Computed properties of Cu2Ga3 (P-3m1)

Cu2Ga3 was built from Cu2Al3 (P-3m1) by replacing Al by Ga.

How was it computed?
Structure relaxed by r2SCAN in our DFT code. Also run on that structure: RPA@r2SCAN (VASP). Relaxed separately: the hybrid HSE06 (our DFT code) and the machine-learned potential PET-OMAD-S.

Computing times, on virtual CPUs of a shared AMD EPYC server
Method | k-points | One run
r2SCAN (our DFT code) | 11×11×8 | 38 s on 1 CPU
r2SCAN-L (VASP) | 11×11×8 | not given
r2SCAN+SOC (our DFT code) | 11×11×8 | 76 s on 2 CPUs
HSE06 (our DFT code) | 9×9×7 | 59 s on 6 CPUs
RPA@r2SCAN (VASP) | n/a | not given
PET-OMAD-S | n/a | under 1 s on 1 CPU
One run is the wall time to compute the 5-atom cell from scratch, at fixed geometry with those k-points, plus any analysis of its bands, orbitals and charges, which differs between methods. The RPA's time for a cell covers about twenty starts of its program, on the primitive cell and several k-meshes, which count as one run.

The RPA's numerical error is about 5 meV per atom in a crystal with a clear gap and 15 in one without, or at times three times that, so it doesn't resolve smaller differences. HSE06 tends to make a metal's bands too wide and its moments too large, so a GGA is often nearer to measurement. The density of states is a broadened average over interpolated bands, and can be 20% or more from the value at the Fermi level itself.

Where are the atoms?
data_Cu2Ga3
_symmetry_space_group_name_H-M 'P-3m1'
_symmetry_Int_Tables_number 164
_cell_length_a 4.156
_cell_length_b 4.156
_cell_length_c 4.994
_cell_angle_alpha 90
_cell_angle_beta 90
_cell_angle_gamma 120
loop_
_atom_site_label
_atom_site_fract_x
_atom_site_fract_y
_atom_site_fract_z
Ga1 0 0 0
Ga2 0.6667 0.3333 0.363
Cu1 0.3333 0.6667 0.1454

What does the calculation predict?
Property | r2SCAN | HSE06 | RPA@r2SCAN | PET-OMAD-S
Formation energy (eV/atom) | −0.043 | −0.061 | −0.059 | −0.060
Volume per atom (Å³) | 14.94 | 15.43 | n/a | 14.90
Bulk modulus (GPa) | n/a | n/a | n/a | 84
Density of states at E_F (states/eV per atom) | 0.36 | 0.34 | n/a | n/a
Highest phonon at Γ (cm⁻¹) | 232 | 223 | n/a | 220

It has no band gap in r2SCAN, and the states at the Fermi level are mainly Ga p and Ga s. It has none in HSE06 either.

What is known of its stability?
At 0 K, r2SCAN finds no imaginary vibration at the zone centre, though PET-OMAD-S finds a vibration that is very soft or unstable.